Relaxed structures: Fe5Ni2

Films of Fe5Ni2 with (100) faces were cut to different thicknesses. Each has the bulk's composition, and bare surfaces. Indices refer to the conventional cell of the ordered crystal (C2/m). On the cubic axes of the simpler crystal in which Fe and Ni aren't told apart, (100) is of the type {221}. The in-plane lattice was held at the bulk's, and all atoms relaxed.

Fe5Ni2 (C2/m), spin-polarized, relaxed in PBEsol (VASP):
{"group": "C2/m", "cell": {"a": 8.236, "b": 2.433, "c": 7.692, "beta": 97.58}, "sites": [["Fe", "2c", 0, 0, 0.5], ["Fe", "4i", 0.0805, 0.5, 0.781], ["Fe", "4i", 0.1384, 0, 0.0745], ["Ni", "4i", 0.2091, 0.5, 0.3595]]}

The (100) surface of Fe5Ni2 (C2/m), 4.1 Å film, spin-polarized, relaxed in PBEsol (VASP):
7
Lattice="2.4327 0 0 0 7.692 0 0 0 16.413" pbc="T T F"
Ni 0 4.682 6.686
Fe 1.216 6.736 7.131
Fe 0 1.246 7.428
Fe 1.216 3.301 8.206
Fe 0 5.356 8.985
Fe 1.216 7.558 9.282
Ni 0 1.92 9.727

The (100) surface of Fe5Ni2 (C2/m), 8.2 Å film, spin-polarized, relaxed in PBEsol (VASP):
14
Lattice="2.4327 0 0 0 7.692 0 0 0 20.4944" pbc="T T F"
Ni 0 4.667 6.647
Fe 1.216 6.749 7.092
Fe 0 1.221 7.471
Fe 1.216 3.246 8.184
Fe 0 5.359 8.88
Fe 1.216 7.582 9.326
Ni 0 1.998 9.896
Ni 1.216 4.059 10.598
Fe 0 6.167 11.168
Fe 1.216 0.698 11.615
Fe 0 2.811 12.311
Fe 1.216 4.836 13.024
Fe 0 7.001 13.403
Ni 1.216 1.39 13.847

The (100) surface of Fe5Ni2 (C2/m), 12.2 Å film, spin-polarized, relaxed in PBEsol (VASP):
21
Lattice="2.4327 0 0 0 7.692 0 0 0 24.5758" pbc="T T F"
Ni 0 4.662 6.643
Fe 1.216 6.745 7.098
Fe 0 1.22 7.464
Fe 1.216 3.244 8.185
Fe 0 5.359 8.876
Fe 1.216 7.583 9.328
Ni 0 1.989 9.897
Ni 1.216 4.056 10.581
Fe 0 6.178 11.161
Fe 1.216 0.684 11.628
Fe 0 2.756 12.288
Fe 1.216 4.828 12.948
Fe 0 7.026 13.414
Ni 1.216 1.456 13.994
Ni 0 3.523 14.679
Fe 1.216 5.622 15.247
Fe 0 0.154 15.7
Fe 1.216 2.268 16.391
Fe 0 4.292 17.112
Fe 1.216 6.459 17.478
Ni 0 0.85 17.933
